Relaxed structures: W4Se7Te

A uniaxial stress strained W4Se7Te along [010]. Positive strain is tensile. Indices refer to the conventional cell of the ordered crystal (Cm). On the hexagonal axes of the simpler crystal in which Se and Te aren't told apart, [010] is of the type <11-20>. The atoms and the rest of the lattice relaxed, so that the only stress is the imposed one.

W4Se7Te (Cm), -0.8% uniaxial strain along [010], relaxed in PBE+D3(BJ) (VASP):
{"group": "Cm", "cell": {"a": 26.576, "b": 3.281, "c": 5.73, "beta": 102.42}, "sites": [["Se", "2a", 0.0628, 0, 0.7291], ["Se", "2a", 0.1919, 0.5, 0.3568], ["Se", "2a", 0.1933, 0, 0.8606], ["Se", "2a", 0.3086, 0, 0.6429], ["Se", "2a", 0.3089, 0.5, 0.1426], ["Se", "2a", 0.4382, 0.5, 0.2732], ["Se", "2a", 0.4384, 0, 0.7708], ["Te", "2a", 0.0545, 0.5, 0.2205], ["W", "2a", 0.1279, 0.5, 0.9575], ["W", "2a", 0.1282, 0, 0.4656], ["W", "2a", 0.3734, 0.5, 0.5405], ["W", "2a", 0.3737, 0, 0.0398]]}

W4Se7Te (Cm), +0.8% uniaxial strain along [010], relaxed in PBE+D3(BJ) (VASP):
{"group": "Cm", "cell": {"a": 26.507, "b": 3.334, "c": 5.715, "beta": 102.43}, "sites": [["Se", "2a", 0.063, 0, 0.7308], ["Se", "2a", 0.1918, 0.5, 0.3583], ["Se", "2a", 0.1931, 0, 0.8621], ["Se", "2a", 0.3088, 0, 0.6414], ["Se", "2a", 0.309, 0.5, 0.1411], ["Se", "2a", 0.4381, 0.5, 0.2715], ["Se", "2a", 0.4383, 0, 0.7691], ["Te", "2a", 0.0546, 0.5, 0.2222], ["W", "2a", 0.128, 0.5, 0.9576], ["W", "2a", 0.1282, 0, 0.4659], ["W", "2a", 0.3734, 0.5, 0.5402], ["W", "2a", 0.3737, 0, 0.0395]]}

W4Se7Te (Cm), +1.6% uniaxial strain along [010], relaxed in PBE+D3(BJ) (VASP):
{"group": "Cm", "cell": {"a": 26.472, "b": 3.361, "c": 5.706, "beta": 102.43}, "sites": [["Se", "2a", 0.0618, 0.5, 0.2318], ["Se", "2a", 0.062, 0, 0.7294], ["Se", "2a", 0.1909, 0, 0.8597], ["Se", "2a", 0.1911, 0.5, 0.3594], ["Se", "2a", 0.3069, 0.5, 0.137], ["Se", "2a", 0.3083, 0, 0.6409], ["Se", "2a", 0.4369, 0.5, 0.2682], ["Te", "2a", 0.4453, 0, 0.7769], ["W", "2a", 0.1263, 0.5, 0.9607], ["W", "2a", 0.1266, 0, 0.4599], ["W", "2a", 0.3718, 0.5, 0.5339], ["W", "2a", 0.372, 0, 0.0422]]}

W4Se7Te (Cm), +1.6% uniaxial strain along [010], other dimensions held, relaxed in PBE+D3(BJ) (VASP):
{"group": "Cm", "cell": {"a": 26.541, "b": 3.361, "c": 5.723, "beta": 102.43}, "sites": [["Se", "2a", 0.062, 0.5, 0.2317], ["Se", "2a", 0.0622, 0, 0.7295], ["Se", "2a", 0.1907, 0, 0.8592], ["Se", "2a", 0.1909, 0.5, 0.3589], ["Se", "2a", 0.3071, 0.5, 0.1375], ["Se", "2a", 0.3085, 0, 0.6414], ["Se", "2a", 0.4367, 0.5, 0.2682], ["Te", "2a", 0.4451, 0, 0.7769], ["W", "2a", 0.1263, 0.5, 0.9606], ["W", "2a", 0.1266, 0, 0.4599], ["W", "2a", 0.3718, 0.5, 0.5339], ["W", "2a", 0.372, 0, 0.0423]]}
